Crystal record: TaSbS8 (P422)

This crystal was derived from TaNbTe8 (P422; itself made from TaTe4 by substitution) by replacing Te by S, then replacing Nb by Sb.

How was it computed?
The geometry is from PBE (VASP, 500 eV cutoff) under symmetry constraints. Single-point runs followed with MS2 (GPAW) and PBEsol (GPAW). Values from the machine-learned potential PET-OMat-S follow a separate relaxation.

Computing times, on virtual CPUs of a shared server
Method | k-points | One run
PBE (VASP) | 6×6×5 | not given
PBEsol (GPAW) | 6×6×5 | 2.3 min on 2 CPUs
MS2 (GPAW) | 6×6×5 | 3.7 min on 4 CPUs
HSE06 (VASP) | 3×3×3 | not given
PET-OMat-S | n/a | under 1 s on 1 CPU
One run is the wall time to compute the 10-atom cell from scratch, at fixed geometry with those k-points, plus any analysis of its bands, orbitals and charges, which differs between methods.

The density of states is a broadened average over interpolated bands, and can be 20% or more from the value at the Fermi level itself. The formation energy's elemental references include the S8 molecule.

Where are the atoms?
{"space_group": "P422 (No. 89)", "abc_angstrom": [5.609, 5.609, 7.052], "angles": [90, 90, 90], "sites": [["Sb", "1b", 0, 0, 0.5], ["S", "8p", 0.1148, 0.3491, 0.2195], ["Ta", "1a", 0, 0, 0]]}

What does the calculation predict?
Band gap (eV): PBE gives 0.07, MS2 gives 0.39, PBEsol gives 0.00
Formation energy (eV/atom): PBE gives −0.224, PET-OMat-S gives −0.234
Volume per atom (Å³): PBE gives 22.18, PET-OMat-S gives 21.70
Bulk modulus (GPa): PET-OMat-S gives 46
Density of states at E_F (states/eV per atom): PBEsol gives 0.05

What is known of its stability?
At 0 K, PET-OMat-S finds no imaginary vibration in a supercell of 80 atoms.